Crystal record: SrAlGa3 (I-4m2)

This crystal was built from SrAl4 (I4/mmm) by replacing 75% of the Al by Ga in an ordered pattern.

The geometry is from PBE (GPAW, 450 eV cutoff) under symmetry constraints. Values from the machine-learned potential PET-OMat-S follow a separate relaxation.

Computing times, on virtual CPUs of a shared server
Method | k-points | One run
PBE (GPAW) | 10×10×10 | 75 s on 2 CPUs
PET-OMat-S | n/a | under 1 s on 1 CPU
One run is the wall time to compute the 5-atom cell from scratch, at fixed geometry with those k-points, plus any analysis of its bands, orbitals and charges, which differs between methods.

The density of states is a broadened average over interpolated bands, and can be 20% or more from the value at the Fermi level itself.

The crystal is tetragonal (I-4m2). Its primitive cell in extended XYZ format, in Å:
5
Lattice="-2.2301 2.2301 5.5056 2.2301 -2.2301 5.5056 2.2301 2.2301 -5.5056" pbc="T T T"
Ga 2.23 0 2.753
Ga 0 0 4.225
Ga 0 0 6.786
Al 0 2.23 2.753
Sr 0 0 0

At 0 K, PET-OMat-S finds no imaginary vibration in a supercell of 40 atoms.

Property | PBE | PET-OMat-S
Formation energy (eV/atom) | −0.372 | −0.387
Volume per atom (Å³) | 21.91 | 21.72
Bulk modulus (GPa) | n/a | 50
Density of states within 0.4 eV of E_F (states/eV per atom) | 0.28 | n/a

It has no band gap in PBE, and the states at the Fermi level are mainly Ga p and Ga s.